PbZnI4 (R-3m)

This crystal was built from PbCdI4 (R-3m; itself made from PbI2 by substitution) by replacing Cd by Zn.

How was it computed?
The geometry is from PBE+D3(BJ) (our DFT code, 420 eV cutoff) under symmetry constraints. Single-point runs followed with the hybrid HSE06 (VASP).

Computing times, on virtual CPUs of a shared Intel Xeon (Granite Rapids) server
Method | k-points | One run
PBE+D3(BJ) (our DFT code) | 6×6×6 | 75 s on 1 CPU
HSE06 (VASP) | 3×3×3 | not given
One run is the wall time to compute the 6-atom cell from scratch, at fixed geometry with those k-points, plus any analysis of its bands, orbitals and charges, which differs between methods.

The HSE06 k-mesh misses a band edge, which was reached by a step of 0.52 eV along the PBE+D3(BJ) bands. Spin-orbit coupling is left out of the properties listed below, though the crystal holds I and Pb. The formation energy's elemental references include the I2 molecule. In PBE+D3(BJ), the valence edge lies off the points of symmetry and was only roughly located, which at times puts the hole mass 10% or more off.

Where are the atoms?
The crystal is trigonal (R-3m). Its primitive cell in JSON:
{"lattice_angstrom": [[-4.2225, 0.0, 0.0], [2.1113, -3.6568, 0.0], [-2.1113, 1.2189, 13.9803]], "species": ["Zn", "I", "I", "I", "I", "Pb"], "fractional": [[0.5, 0.5, 0.5], [0.1293, 0.8707, 0.612], [0.8707, 0.1293, 0.388], [0.2839, 0.7161, 0.1483], [0.7161, 0.2839, 0.8517], [0.0, 0.0, 0.0]]}

Zn has 6 I at 2.90 Å; Pb has 6 I at 3.20 Å.

What does the calculation predict?
Property | PBE+D3(BJ) | HSE06
Band gap (eV) | 1.39 | 2.23
Formation energy (eV/atom) | −0.817 | n/a
Volume per atom (Å³) | 35.98 | n/a
Bulk modulus (GPa) | 17 | n/a
Harmonic-mean electron mass (m_e) | 0.401 | n/a
Harmonic-mean hole mass (m_e) | 0.74 | n/a

In PBE+D3(BJ) the gap is indirect; the valence edge is mainly I p; the conduction edge is mainly Zn s and I p.

What is known of its stability?
At 0 K, PBE+D3(BJ) finds no imaginary vibration at the zone centre.